Crystal record: Pt3ZnGa2 (P4/mmm)

Pt3ZnGa2 was built from Ir3ZnGa2 (P4/mmm) by replacing Ir by Pt.

Our DFT code relaxed the cell in r2SCAN, with our DFT code's soft PAW datasets, plane waves to 500 eV, Gaussian smearing of 0.1 eV. A copy was also relaxed with the hybrid HSE06 (our DFT code), PBEsol (our DFT code) and the machine-learned potential PET-OMat-S.

Computing times, on virtual CPUs of a shared AMD EPYC server
Method | k-points | One run
r2SCAN (our DFT code) | 14×14×5 | 64 s on 1 CPU
PBEsol (our DFT code) | 14×14×5 | 45 s on 1 CPU
v2-sregTM (VASP) | 14×14×5 | not given
SCAN (VASP) | 14×14×5 | not given
HSE06 (our DFT code) | 11×11×4 | 39 s on 6 CPUs
PET-OMat-S | n/a | under 1 s on 1 CPU
One run is the wall time to compute the 6-atom cell from scratch, at fixed geometry with those k-points, plus any analysis of its bands, orbitals and charges, which differs between methods.

HSE06 tends to make a metal's bands too wide and its moments too large, so a GGA is often nearer to measurement. The density of states is a broadened average over interpolated bands, and can be 20% or more from the value at the Fermi level itself.

Property | Method and value
Formation energy (eV/atom) | r2SCAN gives −0.553, HSE06 gives −0.690, PBEsol gives −0.533, PET-OMat-S gives −0.521
Volume per atom (Å³) | r2SCAN gives 14.61, HSE06 gives 14.65, PBEsol gives 14.45, PET-OMat-S gives 15.12
Bulk modulus (GPa) | HSE06 gives 188, PBEsol gives 195, PET-OMat-S gives 165
Density of states at E_F (states/eV per atom) | r2SCAN gives 0.28, HSE06 gives 0.24, PBEsol gives 0.30
Shear modulus (GPa) | PBEsol gives 24, PET-OMat-S gives 31
Highest phonon at Γ (cm⁻¹) | r2SCAN gives 196, HSE06 gives 199, PBEsol gives 197, PET-OMat-S gives 189

It has no band gap in r2SCAN. It has none in HSE06 either.

At 0 K, r2SCAN finds no imaginary vibration at the zone centre, though PET-OMat-S finds a vibration that is very soft or unstable.

{"space_group": "P4/mmm (No. 123)", "abc_angstrom": [3.223, 3.223, 8.441], "angles": [90, 90, 90], "sites": [["Zn", "1d", 0.5, 0.5, 0.5], ["Ga", "2h", 0.5, 0.5, 0.1715], ["Pt", "1a", 0, 0, 0], ["Pt", "2g", 0, 0, 0.3315]]}